Relaxed structures: CdBr2

Sheets with different numbers of (0001) layers were taken from layered CdBr2, stacked as in the bulk. Each sheet stands free in vacuum, and its atoms and in-plane lattice relaxed.

CdBr2 (P63mc), relaxed in HSE06+D3 (VASP):
{"group": "P6_3mc", "cell": {"a": 4.021, "c": 12.844}, "sites": [["Br", "2a", 0, 0, 0.1208], ["Br", "2b", "1/3", "2/3", 0.3793], ["Cd", "2b", "1/3", "2/3", 0]]}

CdBr2 (P63mc), relaxed in rVV10 (our DFT code):
{"group": "P6_3mc", "cell": {"a": 4.049, "c": 12.443}, "sites": [["Br", "2a", 0, 0, 0.1281], ["Br", "2b", "1/3", "2/3", 0.372], ["Cd", "2b", "1/3", "2/3", 0]]}

CdBr2 (P63mc), relaxed in r2SCAN+D3(BJ) (our DFT code):
{"group": "P6_3mc", "cell": {"a": 3.989, "c": 12.612}, "sites": [["Br", "2a", 0, 0, 0.124], ["Br", "2b", "1/3", "2/3", 0.376], ["Cd", "2b", "1/3", "2/3", 0]]}

CdBr2 (P63mc), relaxed in LDA (CP2K):
{"group": "P6_3mc", "cell": {"a": 3.947, "c": 12.171}, "sites": [["Br", "2a", 0, 0, 0.1279], ["Br", "2b", "1/3", "2/3", 0.3722], ["Cd", "2b", "1/3", "2/3", 0]]}

A sheet of CdBr2 (P63mc), 1 layer, relaxed in HSE06+D3 (VASP):
3
Lattice="4.0155 0 0 -2.0077 3.4775 0 0 0 16.1864" pbc="T T F"
Br 2.008 1.159 6.532
Cd 0 2.318 8.093
Br 0 0 9.654

A sheet of CdBr2 (P63mc), 1 layer, relaxed in rVV10 (our DFT code):
3
Lattice="4.0385 0 0 -2.0193 3.4975 0 0 0 16.1864" pbc="T T F"
Br 2.019 1.166 6.49
Cd 0 2.332 8.093
Br 0 0 9.696

A sheet of CdBr2 (P63mc), 1 layer, relaxed in r2SCAN+D3(BJ) (our DFT code):
3
Lattice="3.9865 0 0 -1.9933 3.4524 0 0 0 16.1864" pbc="T T F"
Br 1.993 1.151 6.522
Cd 0 2.302 8.093
Br 0 0 9.664

A sheet of CdBr2 (P63mc), 1 layer, relaxed in LDA (CP2K):
3
Lattice="3.9316 0 0 -1.9658 3.4049 0 0 0 16.1864" pbc="T T F"
Br 1.966 1.135 6.528
Cd 0 2.27 8.093
Br 0 0 9.658

A sheet of CdBr2 (P63mc), 2 layers, relaxed in HSE06+D3 (VASP):
6
Lattice="4.0168 0 0 -2.0084 3.4786 0 0 0 22.4082" pbc="T T F"
Br 2.008 1.16 6.398
Cd 0 2.319 7.958
Br 0 0 9.513
Br 0 2.319 12.895
Cd 2.008 1.16 14.449
Br 0 0 16.01

A sheet of CdBr2 (P63mc), 2 layers, relaxed in rVV10 (our DFT code):
6
Lattice="4.0427 0 0 -2.0213 3.5011 0 0 0 22.4082" pbc="T T F"
Br 2.021 1.167 6.478
Cd 0 2.334 8.078
Br 0 0 9.677
Br 0 2.334 12.731
Cd 2.021 1.167 14.329
Br 0 0 15.929

A sheet of CdBr2 (P63mc), 2 layers, relaxed in r2SCAN+D3(BJ) (our DFT code):
6
Lattice="3.9873 0 0 -1.9936 3.4531 0 0 0 22.4082" pbc="T T F"
Br 1.994 1.151 6.47
Cd 0 2.302 8.04
Br 0 0 9.606
Br 0 2.302 12.801
Cd 1.994 1.151 14.367
Br 0 0 15.938

A sheet of CdBr2 (P63mc), 2 layers, relaxed in LDA (CP2K):
6
Lattice="3.9395 0 0 -1.9697 3.4117 0 0 0 22.4082" pbc="T T F"
Br 1.97 1.137 6.597
Cd 0 2.274 8.157
Br 0 0 9.718
Br 0 2.274 12.69
Cd 1.97 1.137 14.25
Br 0 0 15.811

A sheet of CdBr2 (P63mc), 4 layers, relaxed in HSE06+D3 (VASP):
12
Lattice="4.0183 0 0 -2.0092 3.48 0 0 0 34.8517" pbc="T T F"
Br 2.009 1.16 6.162
Cd 0 2.32 7.722
Br 0 0 9.276
Br 0 2.32 12.644
Cd 2.009 1.16 14.197
Br 0 0 15.75
Br 2.009 1.16 19.103
Cd 0 2.32 20.655
Br 0 0 22.209
Br 0 2.32 25.575
Cd 2.009 1.16 27.128
Br 0 0 28.688

A sheet of CdBr2 (P63mc), 4 layers, relaxed in rVV10 (our DFT code):
12
Lattice="4.0459 0 0 -2.0229 3.5038 0 0 0 34.8517" pbc="T T F"
Br 2.023 1.168 6.474
Cd 0 2.336 8.073
Br 0 0 9.67
Br 0 2.336 12.716
Cd 2.023 1.168 14.311
Br 0 0 15.906
Br 2.023 1.168 18.945
Cd 0 2.336 20.54
Br 0 0 22.136
Br 0 2.336 25.182
Cd 2.023 1.168 26.778
Br 0 0 28.376

A sheet of CdBr2 (P63mc), 4 layers, relaxed in r2SCAN+D3(BJ) (our DFT code):
12
Lattice="3.989 0 0 -1.9945 3.4546 0 0 0 34.8517" pbc="T T F"
Br 1.994 1.152 6.435
Cd 0 2.303 8.004
Br 0 0 9.567
Br 0 2.303 12.731
Cd 1.994 1.152 14.293
Br 0 0 15.854
Br 1.994 1.152 18.997
Cd 0 2.303 20.558
Br 0 0 22.12
Br 0 2.303 25.284
Cd 1.994 1.152 26.847
Br 0 0 28.416

A sheet of CdBr2 (P63mc), 4 layers, relaxed in LDA (CP2K):
12
Lattice="3.9435 0 0 -1.9717 3.4151 0 0 0 34.8517" pbc="T T F"
Br 1.972 1.138 6.737
Cd 0 2.277 8.295
Br 0 0 9.854
Br 0 2.277 12.825
Cd 1.972 1.138 14.383
Br 0 0 15.941
Br 1.972 1.138 18.91
Cd 0 2.277 20.468
Br 0 0 22.027
Br 0 2.277 24.998
Cd 1.972 1.138 26.556
Br 0 0 28.115
